Relaxed structures: Ga2AlInAsBi3

A uniaxial stress strained Ga2AlInAsBi3 along [010]. Positive strain is tensile. Indices refer to the conventional cell of the ordered crystal (Cm). The atoms and the rest of the lattice relaxed, so that the only stress is the imposed one.

Ga2AlInAsBi3 (Cm), -1% uniaxial strain along [010], relaxed in PBEsol:
{"group": "Cm", "cell": {"a": 14.783, "b": 4.362, "c": 7.71, "beta": 99.68}, "sites": [["Al", "2a", 0.2547, 0, 0.7694], ["As", "2a", 0.3017, 0.5, 0.9334], ["Bi", "2a", 0.0666, 0, 0.6865], ["Bi", "2a", 0.0686, 0.5, 0.1948], ["Bi", "2a", 0.3156, 0, 0.4395], ["Ga", "2a", 0.0032, 0.5, 0.4983], ["Ga", "2a", 0.2564, 0.5, 0.2335], ["In", "2a", 0.4831, 0.5, 0.9945]]}

Ga2AlInAsBi3 (Cm), +1% uniaxial strain along [010], relaxed in PBEsol:
{"group": "Cm", "cell": {"a": 14.739, "b": 4.45, "c": 7.646, "beta": 100.13}, "sites": [["Al", "2a", 0.245, 0.5, 0.2298], ["As", "2a", 0.1988, 0, 0.0683], ["Bi", "2a", 0.1845, 0.5, 0.5618], ["Bi", "2a", 0.432, 0, 0.807], ["Bi", "2a", 0.4338, 0.5, 0.3146], ["Ga", "2a", 0.2433, 0, 0.7656], ["Ga", "2a", 0.496, 0, 0.4999], ["In", "2a", 0.0165, 0, 0.0031]]}

Ga2AlInAsBi3 (Cm), +2% uniaxial strain along [010], relaxed in PBEsol:
{"group": "Cm", "cell": {"a": 14.724, "b": 4.494, "c": 7.612, "beta": 100.37}, "sites": [["Al", "2a", 0.2448, 0.5, 0.2294], ["As", "2a", 0.1991, 0, 0.0691], ["Bi", "2a", 0.1847, 0.5, 0.5623], ["Bi", "2a", 0.4323, 0, 0.8079], ["Bi", "2a", 0.434, 0.5, 0.3151], ["Ga", "2a", 0.2431, 0, 0.7652], ["Ga", "2a", 0.4957, 0, 0.4989], ["In", "2a", 0.0164, 0, 0.002]]}

Ga2AlInAsBi3 (Cm), +2% uniaxial strain along [010], other dimensions held, relaxed in PBEsol:
{"group": "Cm", "cell": {"a": 14.759, "b": 4.494, "c": 7.678, "beta": 99.89}, "sites": [["Al", "2a", 0.2449, 0.5, 0.2292], ["As", "2a", 0.1987, 0, 0.0682], ["Bi", "2a", 0.1848, 0.5, 0.5622], ["Bi", "2a", 0.4324, 0, 0.8077], ["Bi", "2a", 0.434, 0.5, 0.3156], ["Ga", "2a", 0.2432, 0, 0.7653], ["Ga", "2a", 0.496, 0, 0.4994], ["In", "2a", 0.016, 0, 0.0024]]}
